Crystal record: Ba6NO3F2 (C2/m)

The starting structure is a calculated one from the Alexandria database (agm004623888).

How was it computed?
The geometry is from r2SCAN (our DFT code, 500 eV cutoff) under symmetry constraints. Values from PBEsol (our DFT code) and the machine-learned potential SevenNet-0 follow a separate relaxation.

Computing times, on virtual CPUs of a shared AMD EPYC server
Method | k-points | One run
r2SCAN (our DFT code) | 6×6×5 | 1.9 min on 1 CPU
r2SCAN (VASP) | 6×6×5 | not given
PBEsol (our DFT code) | 6×6×5 | 82 s on 1 CPU
r2SCAN+D3(BJ)-ATM (our DFT code) | 6×6×5 | 54 s on 1 CPU
HSE06 (our DFT code) | 6×6×5 | 65 s on 8 CPUs
SevenNet-0 | n/a | under 1 s on 1 CPU
One run is the wall time to compute the 12-atom cell from scratch, at fixed geometry with those k-points, plus any analysis of its bands, orbitals and charges, which differs between methods.

The density of states is a broadened average over interpolated bands, and can be 20% or more from the value at the Fermi level itself.

Where are the atoms?
data_Ba6NO3F2
_symmetry_space_group_name_H-M 'C2/m'
_symmetry_Int_Tables_number 12
_cell_length_a 6.823
_cell_length_b 11.853
_cell_length_c 6.854
_cell_angle_alpha 90
_cell_angle_beta 109.76
_cell_angle_gamma 90
loop_
_atom_site_label
_atom_site_fract_x
_atom_site_fract_y
_atom_site_fract_z
N1 0 0.5 0.5
O1 0 0 0
O2 0 0.341 0
F1 0 0.1694 0.5
Ba1 0.7379 0 0.2468
Ba2 0.2538 0.1597 0.2369

What does the calculation predict?
Formation energy (eV/atom): r2SCAN gives −2.524, PBEsol gives −2.372, SevenNet-0 gives −2.345
Volume per atom (Å³): r2SCAN gives 21.74, PBEsol gives 21.06, SevenNet-0 gives 23.30
Bulk modulus (GPa): PBEsol gives 64, SevenNet-0 gives 51
Density of states within 0.4 eV of E_F (states/eV per atom): r2SCAN gives 0.20, PBEsol gives 0.19
Shear modulus (GPa): PBEsol gives 31, SevenNet-0 gives 23
Debye temperature from elasticity (K): PBEsol gives 273, SevenNet-0 gives 237
Highest phonon at Γ (cm⁻¹): PBEsol gives 330, SevenNet-0 gives 288

It has no band gap in r2SCAN, and the states at the Fermi level are mainly Ba d. It has none in HSE06 either.

What is known of its stability?
At 0 K, PBEsol finds no imaginary vibration at the zone centre.